Relaxed structures: TaW3Mo4

In TaW3Mo4, one W atom in 12 (site 2 of 2) was replaced by V or Re. All runs used one cell of 32 atoms, in which the atoms and the lattice relaxed.

TaW3Mo4 (Pmmm), relaxed in PBEsol (our DFT code):
{"group": "Pmmm", "cell": {"a": 3.153, "b": 4.464, "c": 8.917}, "sites": [["Mo", "1f", 0.5, 0.5, 0], ["Mo", "1h", 0.5, 0.5, 0.5], ["Mo", "2s", 0.5, 0, 0.2541], ["Ta", "1a", 0, 0, 0], ["W", "1c", 0, 0, 0.5], ["W", "2r", 0, 0.5, 0.2511]]}

TaW3Mo4 (Pmmm), relaxed in vdW-DF3-opt1 (Quantum ESPRESSO):
{"group": "Pmmm", "cell": {"a": 3.163, "b": 4.476, "c": 8.945}, "sites": [["Mo", "1f", 0.5, 0.5, 0], ["Mo", "1h", 0.5, 0.5, 0.5], ["Mo", "2s", 0.5, 0, 0.254], ["Ta", "1a", 0, 0, 0], ["W", "1c", 0, 0, 0.5], ["W", "2r", 0, 0.5, 0.251]]}

TaW3Mo4 (Pmmm), relaxed in r2SCAN+SOC (our DFT code):
{"group": "Pmmm", "cell": {"a": 3.172, "b": 4.488, "c": 8.975}, "sites": [["Mo", "1f", 0.5, 0.5, 0], ["Mo", "1h", 0.5, 0.5, 0.5], ["Mo", "2s", 0.5, 0, 0.2544], ["Ta", "1a", 0, 0, 0], ["W", "1c", 0, 0, 0.5], ["W", "2r", 0, 0.5, 0.251]]}

TaW3Mo4 (Pmmm), relaxed in HSE06 (our DFT code):
{"group": "Pmmm", "cell": {"a": 3.158, "b": 4.473, "c": 8.963}, "sites": [["Mo", "1f", 0.5, 0.5, 0], ["Mo", "1h", 0.5, 0.5, 0.5], ["Mo", "2s", 0.5, 0, 0.255], ["Ta", "1a", 0, 0, 0], ["W", "1c", 0, 0, 0.5], ["W", "2r", 0, 0.5, 0.2512]]}

V substituting for W (site 2 of 2) in TaW3Mo4 (Pmmm), 1 in 12, relaxed in r2SCAN (our DFT code):
{"group": "Fmm2", "cell": {"a": 8.963, "b": 12.656, "c": 17.933}, "sites": [["Mo", "8c", 0, 0.1244, 0.9993], ["Mo", "8c", 0, 0.1248, 0.7506], ["Mo", "8c", 0, 0.1248, 0.25], ["Mo", "8c", 0, 0.1249, 0.5], ["Mo", "16e", 0.2491, 0.1245, 0.8773], ["Mo", "16e", 0.25, 0.125, 0.1227], ["Ta", "8b", 0.25, 0.25, 0.2502], ["Ta", "8d", 0.2491, 0, 0.7505], ["V", "4a", 0, 0, 0.8759], ["W", "4a", 0, 0, 0.1243], ["W", "4a", 0, 0, 0.3756], ["W", "4a", 0, 0, 0.6245], ["W", "8b", 0.25, 0.25, 0.4998], ["W", "8c", 0, 0.2494, 0.8755], ["W", "8c", 0, 0.25, 0.1244], ["W", "8d", 0.2491, 0, 0.9995]]}

V substituting for W (site 2 of 2) in TaW3Mo4 (Pmmm), 1 in 12, relaxed in PBEsol (our DFT code):
{"group": "Fmm2", "cell": {"a": 8.911, "b": 12.591, "c": 17.809}, "sites": [["Mo", "8c", 0, 0.1244, 0.9992], ["Mo", "8c", 0, 0.1247, 0.7507], ["Mo", "8c", 0, 0.1248, 0.25], ["Mo", "8c", 0, 0.1249, 0.5], ["Mo", "16e", 0.249, 0.1245, 0.8771], ["Mo", "16e", 0.25, 0.125, 0.1229], ["Ta", "8b", 0.25, 0.25, 0.2502], ["Ta", "8d", 0.2491, 0, 0.7505], ["V", "4a", 0, 0, 0.8759], ["W", "4a", 0, 0, 0.1243], ["W", "4a", 0, 0, 0.3756], ["W", "4a", 0, 0, 0.6246], ["W", "8b", 0.25, 0.25, 0.4998], ["W", "8c", 0, 0.2495, 0.8755], ["W", "8c", 0, 0.2499, 0.1244], ["W", "8d", 0.2491, 0, 0.9995]]}

V substituting for W (site 2 of 2) in TaW3Mo4 (Pmmm), 1 in 12, relaxed in vdW-DF3-opt1 (Quantum ESPRESSO):
{"group": "Fmm2", "cell": {"a": 8.937, "b": 12.631, "c": 17.865}, "sites": [["Mo", "8c", 0, 0.1243, 0.9992], ["Mo", "8c", 0, 0.1246, 0.7507], ["Mo", "8c", 0, 0.1248, 0.25], ["Mo", "8c", 0, 0.1249, 0.5], ["Mo", "16e", 0.2489, 0.1244, 0.8771], ["Mo", "16e", 0.25, 0.125, 0.123], ["Ta", "8b", 0.25, 0.25, 0.2502], ["Ta", "8d", 0.249, 0, 0.7505], ["V", "4a", 0, 0, 0.8758], ["W", "4a", 0, 0, 0.1243], ["W", "4a", 0, 0, 0.3755], ["W", "4a", 0, 0, 0.6246], ["W", "8b", 0.25, 0.25, 0.4998], ["W", "8c", 0, 0.2494, 0.8755], ["W", "8c", 0, 0.2499, 0.1244], ["W", "8d", 0.2491, 0, 0.9995]]}

V substituting for W (site 2 of 2) in TaW3Mo4 (Pmmm), 1 in 12, relaxed in r2SCAN+SOC (our DFT code):
{"group": "Fmm2", "cell": {"a": 8.96, "b": 12.659, "c": 17.941}, "sites": [["Mo", "8c", 0, 0.1244, 0.9993], ["Mo", "8c", 0, 0.1247, 0.7506], ["Mo", "8c", 0, 0.1248, 0.25], ["Mo", "8c", 0, 0.1249, 0.5], ["Mo", "16e", 0.249, 0.1245, 0.8773], ["Mo", "16e", 0.25, 0.125, 0.1228], ["Ta", "8b", 0.25, 0.25, 0.2502], ["Ta", "8d", 0.2491, 0, 0.7504], ["V", "4a", 0, 0, 0.8759], ["W", "4a", 0, 0, 0.1243], ["W", "4a", 0, 0, 0.3756], ["W", "4a", 0, 0, 0.6246], ["W", "8b", 0.25, 0.25, 0.4998], ["W", "8c", 0, 0.2495, 0.8755], ["W", "8c", 0, 0.25, 0.1244], ["W", "8d", 0.2492, 0, 0.9996]]}

V substituting for W (site 2 of 2) in TaW3Mo4 (Pmmm), 1 in 12, relaxed in HSE06 (our DFT code):
{"group": "Fmm2", "cell": {"a": 8.933, "b": 12.609, "c": 17.892}, "sites": [["Mo", "8c", 0, 0.1243, 0.9992], ["Mo", "8c", 0, 0.1247, 0.7506], ["Mo", "8c", 0, 0.1249, 0.25], ["Mo", "8c", 0, 0.125, 0.5], ["Mo", "16e", 0.2488, 0.1244, 0.8775], ["Mo", "16e", 0.25, 0.125, 0.1225], ["Ta", "8b", 0.25, 0.25, 0.2502], ["Ta", "8d", 0.2492, 0, 0.7505], ["V", "4a", 0, 0, 0.876], ["W", "4a", 0, 0, 0.1243], ["W", "4a", 0, 0, 0.3757], ["W", "4a", 0, 0, 0.6245], ["W", "8b", 0.25, 0.25, 0.4998], ["W", "8c", 0, 0.2495, 0.8756], ["W", "8c", 0, 0.2499, 0.1243], ["W", "8d", 0.2492, 0, 0.9995]]}

Re substituting for W (site 2 of 2) in TaW3Mo4 (Pmmm), 1 in 12, relaxed in r2SCAN (our DFT code):
{"group": "Fmm2", "cell": {"a": 8.973, "b": 12.675, "c": 17.936}, "sites": [["Mo", "8c", 0, 0.1245, 0.7503], ["Mo", "8c", 0, 0.1246, 0.9998], ["Mo", "8c", 0, 0.1252, 0.2503], ["Mo", "8c", 0, 0.1252, 0.4997], ["Mo", "16e", 0.2492, 0.1248, 0.8772], ["Mo", "16e", 0.25, 0.125, 0.6228], ["Re", "4a", 0, 0, 0.8754], ["Ta", "8b", 0.25, 0.25, 0.2501], ["Ta", "8d", 0.2499, 0, 0.7501], ["W", "4a", 0, 0, 0.1245], ["W", "4a", 0, 0, 0.3755], ["W", "4a", 0, 0, 0.6244], ["W", "8b", 0.25, 0.25, 0.4998], ["W", "8c", 0, 0.2495, 0.8755], ["W", "8c", 0, 0.25, 0.1245], ["W", "8d", 0.2497, 0, 0]]}

Re substituting for W (site 2 of 2) in TaW3Mo4 (Pmmm), 1 in 12, relaxed in PBEsol (our DFT code):
{"group": "Fmm2", "cell": {"a": 8.917, "b": 12.604, "c": 17.834}, "sites": [["Mo", "8c", 0, 0.1246, 0.7502], ["Mo", "8c", 0, 0.1247, 0.9998], ["Mo", "8c", 0, 0.1252, 0.2502], ["Mo", "8c", 0, 0.1252, 0.4997], ["Mo", "16e", 0.2493, 0.1249, 0.877], ["Mo", "16e", 0.25, 0.125, 0.623], ["Re", "4a", 0, 0, 0.8754], ["Ta", "8b", 0.25, 0.25, 0.2501], ["Ta", "8d", 0.2498, 0, 0.7501], ["W", "4a", 0, 0, 0.1245], ["W", "4a", 0, 0, 0.3755], ["W", "4a", 0, 0, 0.6244], ["W", "8b", 0.25, 0.25, 0.4998], ["W", "8c", 0, 0.2494, 0.8755], ["W", "8c", 0, 0.25, 0.1245], ["W", "8d", 0.2496, 0, 0.9999]]}

Re substituting for W (site 2 of 2) in TaW3Mo4 (Pmmm), 1 in 12, relaxed in vdW-DF3-opt1 (Quantum ESPRESSO):
{"group": "Fmm2", "cell": {"a": 8.943, "b": 12.643, "c": 17.89}, "sites": [["Mo", "8c", 0, 0.1246, 0.7502], ["Mo", "8c", 0, 0.1247, 0.9998], ["Mo", "8c", 0, 0.1252, 0.2502], ["Mo", "8c", 0, 0.1252, 0.4997], ["Mo", "16e", 0.2493, 0.1249, 0.877], ["Mo", "16e", 0.25, 0.125, 0.623], ["Re", "4a", 0, 0, 0.8754], ["Ta", "8b", 0.25, 0.25, 0.2501], ["Ta", "8d", 0.2497, 0, 0.7501], ["W", "4a", 0, 0, 0.1245], ["W", "4a", 0, 0, 0.3755], ["W", "4a", 0, 0, 0.6244], ["W", "8b", 0.25, 0.25, 0.4998], ["W", "8c", 0, 0.2494, 0.8755], ["W", "8c", 0, 0.25, 0.1245], ["W", "8d", 0.2496, 0, 0.9999]]}

Re substituting for W (site 2 of 2) in TaW3Mo4 (Pmmm), 1 in 12, relaxed in r2SCAN+SOC (our DFT code):
{"group": "Fmm2", "cell": {"a": 8.968, "b": 12.686, "c": 17.926}, "sites": [["Mo", "8c", 0, 0.1245, 0.7503], ["Mo", "8c", 0, 0.1246, 0.9998], ["Mo", "8c", 0, 0.1252, 0.2503], ["Mo", "8c", 0, 0.1252, 0.4997], ["Mo", "16e", 0.2492, 0.1248, 0.8772], ["Mo", "16e", 0.25, 0.125, 0.6228], ["Re", "4a", 0, 0, 0.8754], ["Ta", "8b", 0.25, 0.25, 0.2501], ["Ta", "8d", 0.2499, 0, 0.7501], ["W", "4a", 0, 0, 0.1245], ["W", "4a", 0, 0, 0.3755], ["W", "4a", 0, 0, 0.6245], ["W", "8b", 0.25, 0.25, 0.4998], ["W", "8c", 0, 0.2495, 0.8755], ["W", "8c", 0, 0.25, 0.1245], ["W", "8d", 0.2497, 0, 0.9999]]}

Re substituting for W (site 2 of 2) in TaW3Mo4 (Pmmm), 1 in 12, relaxed in HSE06 (our DFT code):
{"group": "Fmm2", "cell": {"a": 8.936, "b": 12.633, "c": 17.903}, "sites": [["Mo", "8c", 0, 0.1244, 0.7504], ["Mo", "8c", 0, 0.1245, 0.9997], ["Mo", "8c", 0, 0.1252, 0.2503], ["Mo", "8c", 0, 0.1252, 0.4997], ["Mo", "16e", 0.249, 0.1247, 0.8774], ["Mo", "16e", 0.25, 0.125, 0.6225], ["Re", "4a", 0, 0, 0.8755], ["Ta", "8b", 0.25, 0.25, 0.2502], ["Ta", "8d", 0.25, 0, 0.7501], ["W", "4a", 0, 0, 0.1243], ["W", "4a", 0, 0, 0.3756], ["W", "4a", 0, 0, 0.6244], ["W", "8b", 0.25, 0.25, 0.4997], ["W", "8c", 0, 0.2496, 0.8756], ["W", "8c", 0, 0.25, 0.1245], ["W", "8d", 0.2497, 0, 0]]}
